Relaxed structures: Y2MnRu2

In Y2MnRu2, every Mn atom was replaced by Cr, Co or Re. Each began in the structure of Y2MnRu2, and the atoms and the lattice relaxed within its symmetry.

Y2MnRu2 (Immm), spin-polarized, relaxed in PBEsol (our DFT code):
{"group": "Immm", "cell": {"a": 3.973, "b": 5.571, "c": 8.592}, "sites": [["Mn", "2b", 0, 0.5, 0.5], ["Ru", "4g", 0, 0.2663, 0], ["Y", "4i", 0, 0, 0.2945]]}

Y2MnRu2 (Immm), spin-polarized, relaxed in r2SCAN+rVV10 (our DFT code):
{"group": "Immm", "cell": {"a": 4.189, "b": 5.562, "c": 8.56}, "sites": [["Mn", "2b", 0, 0.5, 0.5], ["Ru", "4g", 0, 0.2728, 0], ["Y", "4i", 0, 0, 0.2956]]}

Y2CrRu2 (Immm), relaxed in PBEsol (our DFT code):
{"group": "Immm", "cell": {"a": 3.723, "b": 5.661, "c": 8.924}, "sites": [["Cr", "2b", 0, 0.5, 0.5], ["Ru", "4g", 0, 0.2601, 0], ["Y", "4i", 0, 0, 0.2927]]}

Y2CrRu2 (Immm), relaxed in r2SCAN+rVV10 (our DFT code):
{"group": "Immm", "cell": {"a": 3.719, "b": 5.743, "c": 8.959}, "sites": [["Cr", "2b", 0, 0.5, 0.5], ["Ru", "4g", 0, 0.2585, 0], ["Y", "4i", 0, 0, 0.2925]]}

Y2CrRu2 (Immm), relaxed in HSE12 (our DFT code) (doubtful: it relaxed to a cell whose proportions differ from the given one's by over 8%):
{"group": "Immm", "cell": {"a": 3.575, "b": 6.034, "c": 8.891}, "sites": [["Cr", "2b", 0, 0.5, 0.5], ["Ru", "4g", 0, 0.2535, 0], ["Y", "4i", 0, 0, 0.2926]]}

Y2CoRu2 (Immm), spin-polarized, relaxed in PBEsol (our DFT code):
{"group": "Immm", "cell": {"a": 4.359, "b": 4.923, "c": 8.725}, "sites": [["Co", "2b", 0, 0.5, 0.5], ["Ru", "4g", 0, 0.2546, 0], ["Y", "4i", 0, 0, 0.3077]]}

Y2CoRu2 (Immm), spin-polarized, relaxed in r2SCAN+rVV10 (our DFT code):
{"group": "Immm", "cell": {"a": 4.331, "b": 5.053, "c": 8.817}, "sites": [["Co", "2b", 0, 0.5, 0.5], ["Ru", "4g", 0, 0.2583, 0], ["Y", "4i", 0, 0, 0.307]]}

Y2CoRu2 (Immm), spin-polarized, relaxed in HSE12 (our DFT code):
{"group": "Immm", "cell": {"a": 4.465, "b": 4.993, "c": 8.896}, "sites": [["Co", "2b", 0, 0.5, 0.5], ["Ru", "4g", 0, 0.2603, 0], ["Y", "4i", 0, 0, 0.3079]]}

Y2ReRu2 (Immm), relaxed in PBEsol (our DFT code):
{"group": "Immm", "cell": {"a": 3.996, "b": 5.533, "c": 8.89}, "sites": [["Re", "2b", 0, 0.5, 0.5], ["Ru", "4g", 0, 0.2702, 0], ["Y", "4i", 0, 0, 0.2931]]}

Y2ReRu2 (Immm), relaxed in LDA (VASP):
{"group": "Immm", "cell": {"a": 3.965, "b": 5.495, "c": 8.817}, "sites": [["Re", "2b", 0, 0.5, 0.5], ["Ru", "4g", 0, 0.271, 0], ["Y", "4i", 0, 0, 0.2931]]}

Y2ReRu2 (Immm), relaxed in r2SCAN+rVV10 (our DFT code):
{"group": "Immm", "cell": {"a": 4.004, "b": 5.563, "c": 8.973}, "sites": [["Re", "2b", 0, 0.5, 0.5], ["Ru", "4g", 0, 0.2706, 0], ["Y", "4i", 0, 0, 0.2929]]}

Y2ReRu2 (Immm), relaxed in HSE06 (our DFT code):
{"group": "Immm", "cell": {"a": 3.971, "b": 5.558, "c": 9.07}, "sites": [["Re", "2b", 0, 0.5, 0.5], ["Ru", "4g", 0, 0.2736, 0], ["Y", "4i", 0, 0, 0.2918]]}

Y2ReRu2 (Immm), relaxed in HSE12 (our DFT code):
{"group": "Immm", "cell": {"a": 3.962, "b": 5.548, "c": 9.093}, "sites": [["Re", "2b", 0, 0.5, 0.5], ["Ru", "4g", 0, 0.2744, 0], ["Y", "4i", 0, 0, 0.2918]]}
